Relaxed structures: Ag2ZnSnS4

In Ag2ZnSnS4, one Ag atom in 10 was replaced by Ru or Ta. All runs used one cell of 40 atoms, in which the atoms and the lattice relaxed.

Ru substituting for Ag in Ag2ZnSnS4 (I-42m), 1 in 10, spin-polarized, relaxed in r2SCAN:
{"group": "I-4", "cell": {"a": 12.275, "c": 12.092}, "sites": [["Ag", "2c", 0, 0.5, 0.25], ["Ag", "8g", 0.0995, 0.2029, 0.252], ["Ag", "8g", 0.1071, 0.1983, 0.7491], ["Ru", "2d", 0, 0.5, 0.75], ["S", "8g", 0.0455, 0.3502, 0.3884], ["S", "8g", 0.0483, 0.8531, 0.1143], ["S", "8g", 0.0495, 0.8476, 0.6174], ["S", "8g", 0.0517, 0.3568, 0.8736], ["S", "8g", 0.2442, 0.7444, 0.3888], ["Sn", "2b", 0, 0, 0.5], ["Sn", "8g", 0.0984, 0.7, 0.9972], ["Zn", "2a", 0, 0, 0], ["Zn", "8g", 0.0983, 0.699, 0.5061]]}

Ru substituting for Ag in Ag2ZnSnS4 (I-42m), 1 in 10, spin-polarized, relaxed in PBEsol (doubtful):
{"group": "I-4", "cell": {"a": 12.238, "c": 11.814}, "sites": [["Ag", "2c", 0, 0.5, 0.25], ["Ag", "8g", 0.0961, 0.1978, 0.2468], ["Ag", "8g", 0.1048, 0.208, 0.7464], ["Ru", "2d", 0, 0.5, 0.75], ["S", "8g", 0.043, 0.3462, 0.3808], ["S", "8g", 0.0503, 0.8459, 0.6199], ["S", "8g", 0.0536, 0.3658, 0.8672], ["S", "8g", 0.0562, 0.8598, 0.1205], ["S", "8g", 0.243, 0.2532, 0.1128], ["Sn", "2b", 0, 0, 0.5], ["Sn", "8g", 0.0967, 0.6987, 0.0028], ["Zn", "2a", 0, 0, 0], ["Zn", "8g", 0.0978, 0.7005, 0.5029]]}

Ta substituting for Ag in Ag2ZnSnS4 (I-42m), 1 in 10, relaxed in r2SCAN:
40
Lattice="8.4442 2.8449 -6.0183 -8.3137 -2.9671 -5.8888 -2.7702 8.5138 6.0727" pbc="T T T"
Ag -2.652 0.064 -8.814
Ag -0.011 2.717 -8.761
S 1.633 1.326 -7.389
S -1.637 3.899 -7.255
S -4.287 1.038 -7.201
Sn -0.093 5.693 -6.246
Zn -2.786 2.325 -6.101
Sn 0.121 0.066 -5.943
Zn 2.599 2.725 -5.826
Zn -2.668 8.24 -5.838
Sn -5.84 -0.34 -5.644
S 4.298 1.621 -4.666
S 1.384 4.214 -4.664
S -4.118 4.042 -4.561
S 7.166 4.201 -4.622
S -1.334 1.387 -4.527
S -1.523 6.83 -4.419
S -7.085 1.966 -3.728
Ag -2.901 -0.039 -3.083
Ag 0.108 8.178 -3.116
Ag 2.816 5.436 -2.995
Ag 0.3 2.767 -2.92
Ta -5.335 3.043 -2.822
Ag -2.738 5.324 -2.831
S -6.237 4.662 -1.603
S 1.35 1.04 -1.428
S -4.11 1.57 -1.427
S 4.186 9.954 -1.367
S 1.44 6.946 -1.275
S -3.915 7.088 -1.263
S -1.078 4.264 -1.186
Sn 2.703 8.599 -0.057
Sn -2.591 2.931 0.148
Zn -5.169 5.83 0.219
Zn 0.001 5.864 0.198
S -4.156 4.155 1.49
S -6.769 6.756 1.535
S -1.353 7.127 1.573
Ag 0.138 8.694 2.937
Ag -2.813 5.682 3.075

Ta substituting for Ag in Ag2ZnSnS4 (I-42m), 1 in 10, relaxed in PBEsol:
40
Lattice="8.3681 2.8057 -5.8901 -8.2612 -2.9157 -5.7898 -2.7474 8.4043 5.9438" pbc="T T T"
Ag -2.583 0.002 -8.67
Ag 0.07 2.716 -8.613
S 1.642 1.331 -7.259
S -4.208 1.067 -7.161
S -1.562 3.879 -7.16
Sn -0.061 5.654 -6.076
Zn -2.761 2.351 -5.996
Sn 0.121 0.063 -5.818
Zn 2.649 2.768 -5.746
Zn -2.662 8.147 -5.743
Sn -5.821 -0.253 -5.639
S 4.262 1.605 -4.522
S -4.08 3.965 -4.52
S 1.355 4.131 -4.507
S 7.157 4.154 -4.47
S -1.362 1.383 -4.41
S -1.554 6.757 -4.284
S -7.003 1.889 -3.746
Ag 0.032 8.156 -3.057
Ag -2.945 0.043 -2.984
Ag 2.76 5.413 -2.936
Ag 0.198 2.703 -2.839
Ta -5.283 2.97 -2.774
Ag -2.812 5.212 -2.807
S -6.247 4.563 -1.551
S 1.354 0.997 -1.461
S 4.15 9.875 -1.401
S -4.15 1.48 -1.326
S 1.387 6.853 -1.34
S -3.909 6.953 -1.258
S -1.118 4.188 -1.234
Sn 2.671 8.489 -0.088
Zn 0 5.75 0.139
Sn -2.598 2.898 0.194
Zn -5.198 5.772 0.236
S -4.165 4.151 1.533
S -6.785 6.756 1.522
S -1.32 6.987 1.554
Ag 0.179 8.5 2.849
Ag -2.783 5.624 3.046
